Crystal record: LuTlNi6O8 (Pm-3)

The starting structure is that of NaLuPd6O8 (Pm-3), with Pd replaced by Ni, and Na replaced by Tl. With the Lu_3 pseudopotential, Lu's bonds to O and F come out up to about 1% shorter than in all-electron runs with the same functional, and volumes up to 4% smaller.

Method
VASP relaxed the atoms and the lattice in PBE+U, with PBE PAW potentials (O, Ni_pv, Lu_3, Tl_d), a 520 eV cutoff, Gaussian smearing of 0.05 eV, U = 6.2 eV on Ni d and 4×4×4 k-points along the computed cell's own vectors. r2SCAN was run once at that geometry, with no U, from the same starting spins. The spins are collinear and spin–orbit coupling is left out, so no moment has an orbital part. An atom's moment is the part within a sphere round it, so the atoms' moments needn't add up to the cell's. In a test, such moments on V to Ni lay typically 0.2 to 0.4 μB from measured ordered moments. In a test, a search of spin orders like the one below ended with antiparallel spins for three in four known antiferromagnets, and with parallel ones for seven in eight ferromagnets.

Computing times, on virtual CPUs of a shared Intel Xeon server
Method | k-points | Work | Runs | Total CPU time
PBE+U (VASP) | 4×4×4 | 1 cell of 16 atoms, relaxed | 6 | 6.1 h
r2SCAN (VASP) | 4×4×4 | 1 cell of 16 atoms, fixed geometry | 1 | 14 min
A total includes any relaxation, mostly from another method's geometry, and further runs for band edges, spin states, other properties or references, whose cells and meshes can differ.

In a metal, r2SCAN tends to overstate moments. The PBE+U formation energy is against the pure elements, each relaxed by the same method but with no U on Ni. It includes the fitted corrections of Wang et al. (2021) that the Materials Project uses: −0.687 eV for each O and −2.541 eV for each Ni. In a test on known compounds, such values lay typically 0.05 eV per atom from measured enthalpies, and over 0.18 in one case of ten. It doesn't show whether the crystal is stable against other compounds.

Structure
The crystal is cubic (Pm-3). Its 16-atom cell in POSCAR format:
LuTlNi6O8
1.0
5.6582 0 0
0 5.6582 0
0 0 5.6582
O Ni Lu Tl
8 6 1 1
Direct
0.2437 0.7563 0.2437
0.7563 0.2437 0.2437
0.2437 0.2437 0.7563
0.7563 0.7563 0.7563
0.7563 0.2437 0.7563
0.2437 0.7563 0.7563
0.7563 0.7563 0.2437
0.2437 0.2437 0.2437
0.7584 0.5 0
0.5 0 0.7584
0 0.7584 0.5
0.5 0 0.2416
0 0.2416 0.5
0.2416 0.5 0
0 0 0
0.5 0.5 0.5

Spin moments in μB, in the same order of atoms:
PBE+U: 0.04 0.04 0.04 0.04 0.04 0.04 0.04 0.04 1.54 1.54 1.54 1.54 1.54 1.54 −0.02 0.00
r2SCAN: 0.03 0.03 0.03 0.03 0.03 0.03 0.03 0.03 1.05 1.05 1.05 1.05 1.05 1.05 −0.01 0.03

Results
Net spin moment of the 16-atom cell: PBE+U gives 9.50 μB, r2SCAN gives 6.47 μB
Formation energy: PBE+U gives −1.211 eV/atom
Volume: PBE+U gives 11.32 Å³ per atom

In PBE+U the state given has parallel spins, and no gap or one of under 0.1 eV. Its spins started with sizes of 3 μB on Ni. The crystal was first relaxed from a start with parallel spins, and two other patterns of signs were then tried at that geometry. The first state is the one given. The nearest other had antiparallel spins that cancel, and lay 26 meV per atom of Ni above it. An order that wasn't tried may lie lower. The relaxation kept the symmetry of the atoms and their starting spins. Any distortions of under 0.02 Å were then averaged out. r2SCAN reached another spin state than PBE+U did.